Crystal record: Cr4BC (Fdd2)

Cr4BC was modelled from Cr2B (Fddd) by replacing 50% of the B by C in an ordered pattern.

Method
r2SCAN: meta-GGA DFT (VASP), gave the structure
PBEsol: plane-wave DFT (VASP), relaxed for itself
PET-OMat-S: machine-learned potential, relaxed for itself

Computing times, on virtual CPUs of a shared Intel Xeon server
Method | k-points | One run
r2SCAN (VASP) | 9×9×9 | not given
r2SCAN (GPAW) | 9×9×9 | 30 min on 8 CPUs
PBEsol (VASP) | 9×9×9 | not given
MVS (VASP) | 9×9×9 | not given
revTPSS (VASP) | 9×9×9 | not given
PET-OMat-S | n/a | under 1 s on 1 CPU
PBEsol+DMFT (w2dynamics) | 10×10×10 | not given
One run is the wall time to compute the 12-atom cell from scratch, at fixed geometry with those k-points, plus any analysis of its bands, orbitals and charges, which differs between methods. DMFT's k-points and times are for primitive cells, which can have fewer atoms, and one run covers its bands and all the iterations of its loop.

The properties listed below are for a state with no moment on Cr. The formation energy's elemental references include diamond-cubic C. The density of states is a broadened average over interpolated bands, and can be 20% or more from the value at the Fermi level itself. The k-mesh alone can make changes of about 3% in the density of states, so its trend here is hardly resolved.

Structure
Orthorhombic, Fdd2 (No. 43), with a = 4.140 Å, b = 7.287 Å, c = 14.282 Å
C 8a (0, 0, 0.3744)
B 8a (0, 0, 0.6263)
Cr 16b (0.005, 0.165, 0.5000), 8a (0, 0, 0.0826), 8a (0, 0, 0.9167)

Stability
At 0 K, PET-OMat-S finds it unstable, with imaginary vibration at the zone centre (down to 207i cm⁻¹). Its r2SCAN energy of mixing from Cr2B and Cr2C in the Fddd structure is −21 meV/atom.

Properties
Method | Formation energy (eV/atom) | Volume per atom (Å³) | Density of states within 0.4 eV of E_F (states/eV per atom)
r2SCAN | 0.008 | 8.98 | 0.73
PBEsol | −0.237 | 8.86 | 0.78
PET-OMat-S | −0.200 | 9.14 | n/a

It has no band gap in r2SCAN, and the states at the Fermi level are mainly Cr d. Dynamical mean-field theory (PBEsol+DMFT in w2dynamics; U = 4.5 eV and J = 0.7 eV on Cr d) describes the paramagnet at 600 K. Such results depend on U and J. The paramagnet is a Fermi liquid. It has a mass enhancement of 1.2 and no large unscreened d moment.